Relaxed structures: Li2PbGeS4

In Li2PbGeS4, every Pb atom was replaced by Sr or Sn. Each began in the structure of Li2PbGeS4, and the atoms and the lattice relaxed within its symmetry.

Li2PbGeS4 (I-42m), relaxed in HSE06 (VASP):
{"group": "I-42m", "cell": {"a": 6.507, "c": 7.867}, "sites": [["Ge", "2b", 0, 0, 0.5], ["Li", "4d", 0, 0.5, 0.25], ["Pb", "2a", 0, 0, 0], ["S", "8i", 0.1965, 0.1965, 0.3385]]}

Li2PbGeS4 (I-42m), relaxed in LDA (GPAW):
{"group": "I-42m", "cell": {"a": 6.443, "c": 7.569}, "sites": [["Ge", "2b", 0, 0, 0.5], ["Li", "4d", 0, 0.5, 0.25], ["Pb", "2a", 0, 0, 0], ["S", "8i", 0.1996, 0.1996, 0.3335]]}

Li2PbGeS4 (I-42m), relaxed in OFR2 (VASP):
{"group": "I-42m", "cell": {"a": 6.488, "c": 7.72}, "sites": [["Ge", "2b", 0, 0, 0.5], ["Li", "4d", 0, 0.5, 0.25], ["Pb", "2a", 0, 0, 0], ["S", "8i", 0.1984, 0.1984, 0.3358]]}

Li2SrGeS4 (I-42m), relaxed in HSE06 (VASP):
{"group": "I-42m", "cell": {"a": 6.542, "c": 7.857}, "sites": [["Ge", "2b", 0, 0, 0.5], ["Li", "4d", 0, 0.5, 0.25], ["S", "8i", 0.1953, 0.1953, 0.3381], ["Sr", "2a", 0, 0, 0]]}

Li2SrGeS4 (I-42m), relaxed in OFR2 (VASP):
{"group": "I-42m", "cell": {"a": 6.516, "c": 7.7}, "sites": [["Ge", "2b", 0, 0, 0.5], ["Li", "4d", 0, 0.5, 0.25], ["S", "8i", 0.1973, 0.1973, 0.3353], ["Sr", "2a", 0, 0, 0]]}

Li2SnGeS4 (I-42m), unstable to distortion according to a learned potential, relaxed in LDA (GPAW):
{"group": "I-42m", "cell": {"a": 6.425, "c": 7.418}, "sites": [["Ge", "2b", 0, 0, 0.5], ["Li", "4d", 0, 0.5, 0.25], ["S", "8i", 0.2013, 0.2013, 0.3319], ["Sn", "2a", 0, 0, 0]]}

Li2SnGeS4 (I-42m), unstable to distortion according to a learned potential, relaxed in OFR2 (VASP):
{"group": "I-42m", "cell": {"a": 6.473, "c": 7.54}, "sites": [["Ge", "2b", 0, 0, 0.5], ["Li", "4d", 0, 0.5, 0.25], ["S", "8i", 0.1999, 0.1999, 0.3338], ["Sn", "2a", 0, 0, 0]]}
